Relaxed structures: HfPdGe

In HfPdGe, every Hf atom was replaced by Zr, Nb or Ta. Each began in the structure of HfPdGe, and the atoms and the lattice relaxed within its symmetry.

HfPdGe (P-6m2), relaxed in PBEsol (our DFT code):
{"group": "P-6m2", "cell": {"a": 4.33, "c": 3.047}, "sites": [["Ge", "1f", "2/3", "1/3", 0.5], ["Hf", "1a", 0, 0, 0], ["Pd", "1d", "1/3", "2/3", 0.5]]}

HfPdGe (P-6m2), relaxed in WC (GPAW):
{"group": "P-6m2", "cell": {"a": 4.335, "c": 3.062}, "sites": [["Ge", "1f", "2/3", "1/3", 0.5], ["Hf", "1a", 0, 0, 0], ["Pd", "1d", "1/3", "2/3", 0.5]]}

HfPdGe (P-6m2), relaxed in SCAN+rVV10 (VASP):
{"group": "P-6m2", "cell": {"a": 4.311, "c": 3.035}, "sites": [["Ge", "1f", "2/3", "1/3", 0.5], ["Hf", "1a", 0, 0, 0], ["Pd", "1d", "1/3", "2/3", 0.5]]}

HfPdGe (P-6m2), relaxed in SCAN (GPAW):
{"group": "P-6m2", "cell": {"a": 4.309, "c": 3.076}, "sites": [["Ge", "1f", "2/3", "1/3", 0.5], ["Hf", "1a", 0, 0, 0], ["Pd", "1d", "1/3", "2/3", 0.5]]}

ZrPdGe (P-6m2), relaxed in PBEsol (our DFT code):
{"group": "P-6m2", "cell": {"a": 4.338, "c": 3.088}, "sites": [["Ge", "1f", "2/3", "1/3", 0.5], ["Pd", "1d", "1/3", "2/3", 0.5], ["Zr", "1a", 0, 0, 0]]}

ZrPdGe (P-6m2), relaxed in WC (GPAW):
{"group": "P-6m2", "cell": {"a": 4.342, "c": 3.097}, "sites": [["Ge", "1f", "2/3", "1/3", 0.5], ["Pd", "1d", "1/3", "2/3", 0.5], ["Zr", "1a", 0, 0, 0]]}

ZrPdGe (P-6m2), relaxed in SCAN+rVV10 (VASP):
{"group": "P-6m2", "cell": {"a": 4.32, "c": 3.128}, "sites": [["Ge", "1f", "2/3", "1/3", 0.5], ["Pd", "1d", "1/3", "2/3", 0.5], ["Zr", "1a", 0, 0, 0]]}

ZrPdGe (P-6m2), relaxed in SCAN (GPAW):
{"group": "P-6m2", "cell": {"a": 4.312, "c": 3.165}, "sites": [["Ge", "1f", "2/3", "1/3", 0.5], ["Pd", "1d", "1/3", "2/3", 0.5], ["Zr", "1a", 0, 0, 0]]}

NbPdGe (P-6m2), relaxed in r2SCAN (our DFT code):
{"group": "P-6m2", "cell": {"a": 4.327, "c": 2.923}, "sites": [["Ge", "1f", "2/3", "1/3", 0.5], ["Nb", "1a", 0, 0, 0], ["Pd", "1d", "1/3", "2/3", 0.5]]}

NbPdGe (P-6m2), relaxed in PBEsol (our DFT code):
{"group": "P-6m2", "cell": {"a": 4.303, "c": 2.9}, "sites": [["Ge", "1f", "2/3", "1/3", 0.5], ["Nb", "1a", 0, 0, 0], ["Pd", "1d", "1/3", "2/3", 0.5]]}

NbPdGe (P-6m2), relaxed in WC (GPAW):
{"group": "P-6m2", "cell": {"a": 4.311, "c": 2.905}, "sites": [["Ge", "1f", "2/3", "1/3", 0.5], ["Nb", "1a", 0, 0, 0], ["Pd", "1d", "1/3", "2/3", 0.5]]}

NbPdGe (P-6m2), relaxed in SCAN+rVV10 (VASP):
{"group": "P-6m2", "cell": {"a": 4.291, "c": 2.915}, "sites": [["Ge", "1f", "2/3", "1/3", 0.5], ["Nb", "1a", 0, 0, 0], ["Pd", "1d", "1/3", "2/3", 0.5]]}

NbPdGe (P-6m2), relaxed in SCAN (GPAW):
{"group": "P-6m2", "cell": {"a": 4.299, "c": 2.923}, "sites": [["Ge", "1f", "2/3", "1/3", 0.5], ["Nb", "1a", 0, 0, 0], ["Pd", "1d", "1/3", "2/3", 0.5]]}

TaPdGe (P-6m2), relaxed in PBEsol (our DFT code):
{"group": "P-6m2", "cell": {"a": 4.309, "c": 2.88}, "sites": [["Ge", "1f", "2/3", "1/3", 0.5], ["Pd", "1d", "1/3", "2/3", 0.5], ["Ta", "1a", 0, 0, 0]]}

TaPdGe (P-6m2), relaxed in SCAN+rVV10 (VASP):
{"group": "P-6m2", "cell": {"a": 4.295, "c": 2.873}, "sites": [["Ge", "1f", "2/3", "1/3", 0.5], ["Pd", "1d", "1/3", "2/3", 0.5], ["Ta", "1a", 0, 0, 0]]}

NbPdGe (P-6m2), held on the lattice of HfPdGe, relaxed in r2SCAN (our DFT code):
{"group": "P-6m2", "cell": {"a": 4.352, "c": 3.071}, "sites": [["Ge", "1f", "2/3", "1/3", 0.5], ["Nb", "1a", 0, 0, 0], ["Pd", "1d", "1/3", "2/3", 0.5]]}

NbPdGe (P-6m2), held on the lattice of HfPdGe, relaxed in PBEsol (our DFT code):
{"group": "P-6m2", "cell": {"a": 4.33, "c": 3.047}, "sites": [["Ge", "1f", "2/3", "1/3", 0.5], ["Nb", "1a", 0, 0, 0], ["Pd", "1d", "1/3", "2/3", 0.5]]}

NbPdGe (P-6m2), held on the lattice of HfPdGe, relaxed in WC (GPAW):
{"group": "P-6m2", "cell": {"a": 4.335, "c": 3.062}, "sites": [["Ge", "1f", "2/3", "1/3", 0.5], ["Nb", "1a", 0, 0, 0], ["Pd", "1d", "1/3", "2/3", 0.5]]}

NbPdGe (P-6m2), held on the lattice of HfPdGe, relaxed in SCAN+rVV10 (VASP):
{"group": "P-6m2", "cell": {"a": 4.311, "c": 3.035}, "sites": [["Ge", "1f", "2/3", "1/3", 0.5], ["Nb", "1a", 0, 0, 0], ["Pd", "1d", "1/3", "2/3", 0.5]]}

NbPdGe (P-6m2), held on the lattice of HfPdGe, relaxed in SCAN (GPAW):
{"group": "P-6m2", "cell": {"a": 4.31, "c": 3.075}, "sites": [["Ge", "1f", "2/3", "1/3", 0.5], ["Nb", "1a", 0, 0, 0], ["Pd", "1d", "1/3", "2/3", 0.5]]}
